Ge8S2Se5Te (Pm)

The starting structure is that of GeSe (Pnma), with 1/4 of the Se replaced by S and 1/8 of the Se replaced by Te in one ordered arrangement.

How was it computed?
We optimised the atoms and lattice with plane-wave rev-vdW-DF2 in VASP, keeping the symmetry. We then ran the hybrid HSE06@PBE (GPAW) and r2SCAN (VASP) on the result.

Computing times, on virtual CPUs of a shared server
Method | k-points | One run
rev-vdW-DF2 (VASP) | 3×6×2 | not given
r2SCAN (VASP) | 3×6×2 | not given
HSE06@PBE (GPAW) | 2×4×1 | 1.7 min on 2 CPUs
One run is the wall time to compute the 16-atom cell from scratch, at fixed geometry with those k-points, plus any analysis of its bands, orbitals and charges, which differs between methods.

The HSE06@PBE k-mesh misses a band edge, which was reached by a step of 0.18 eV along the rev-vdW-DF2 bands. Spin-orbit coupling is left out of the properties listed below, though the crystal holds Te. The formation energy's elemental references include the S8 molecule. In rev-vdW-DF2, the conduction edge lies off the points of symmetry and was only roughly located, which at times puts the electron mass 10% or more off.

What does the calculation predict?
Band gap (eV): rev-vdW-DF2 gives 0.62, HSE06@PBE gives 1.05, r2SCAN gives 0.80
Formation energy (eV/atom): rev-vdW-DF2 gives −0.248
Volume per atom (Å³): rev-vdW-DF2 gives 23.59
Harmonic-mean electron mass (m_e): rev-vdW-DF2 gives 0.261, r2SCAN gives 0.260

In rev-vdW-DF2 the gap is nearly direct; the valence edge is mainly Se p and Ge s; the conduction edge is mainly Ge p.

Where are the atoms?
Monoclinic, Pm (No. 6), with a = 8.758 Å, b = 3.892 Å, c = 11.072 Å, β = 90.4°
S 1b (0.255, 1/2, 0.8525), 1a (0.747, 0, 0.1491)
Ge 1b (0.062, 1/2, 0.1131), 1a (0.435, 0, 0.8739), 1a (0.308, 0, 0.3641), 1b (0.197, 1/2, 0.6373), 1b (0.568, 1/2, 0.1222), 1a (0.943, 0, 0.8839), 1a (0.783, 0, 0.3666), 1b (0.693, 1/2, 0.6297)
Se 1a (0.259, 0, 0.1337), 1a (0.999, 0, 0.6567), 1b (0.505, 1/2, 0.3520), 1b (0.746, 1/2, 0.8607), 1a (0.495, 0, 0.6440)
Te 1b (0.006, 1/2, 0.3606)